Relaxed structures: BaCdSn2

In BaCdSn2, every Sn atom was replaced by Si or Pb. Each began in the structure of BaCdSn2, and the atoms and the lattice relaxed within its symmetry.

BaCdPb2 (Amm2), held on the lattice of BaCdSn2, relaxed in PBEsol (VASP):
{"group": "Amm2", "cell": {"a": 4.418, "b": 4.496, "c": 13.328}, "sites": [["Ba", "2a", 0, 0, 0.1508], ["Cd", "2b", 0.5, 0, 0.8887], ["Pb", "2a", 0, 0, 0.4012], ["Pb", "2b", 0.5, 0, 0.5593]]}
